Hexagonal Ru2PdPtSi2 from first principles

This crystal was derived from Ru2PdNiSi2 (P-6m2; itself made from Ni2Si by substitution) by replacing Ni by Pt.

Structure relaxed by PBE in our DFT code. Also run on that structure: SCAN (VASP). Relaxed separately: the machine-learned potential MACE-MPA-0.

Computing times, on virtual CPUs of a shared Intel Xeon (Granite Rapids) server
Method | k-points | One run
PBE (our DFT code) | 11×11×7 | 61 s on 1 CPU
SCAN (VASP) | 11×11×7 | not given
MACE-MPA-0 | n/a | under 1 s on 1 CPU
One run is the wall time to compute the 6-atom cell from scratch, at fixed geometry with those k-points, plus any analysis of its bands, orbitals and charges, which differs between methods.

A machine-learned potential finds that this structure, once disturbed, distorts and gains at least 164 meV per atom. The density of states is a broadened average over interpolated bands, and can be 20% or more from the value at the Fermi level itself.

Property | Method and value
Formation energy (eV/atom) | PBE gives −0.310, MACE-MPA-0 gives −0.315
Volume per atom (Å³) | PBE gives 13.90, MACE-MPA-0 gives 13.73
Density of states at E_F (states/eV per atom) | PBE gives 0.66, SCAN gives 0.54

It has no band gap in PBE, and the states at the Fermi level are mainly Ru d.

At 0 K, MACE-MPA-0 finds it unstable against strain.

{"space_group": "P-6m2 (No. 187)", "abc_angstrom": [4.165, 4.165, 5.551], "angles": [90, 90, 120], "sites": [["Si", "1c", 0.3333, 0.6667, 0], ["Si", "1b", 0, 0, 0.5], ["Pt", "1a", 0, 0, 0], ["Ru", "2i", 0.6667, 0.3333, 0.2506], ["Pd", "1d", 0.3333, 0.6667, 0.5]]}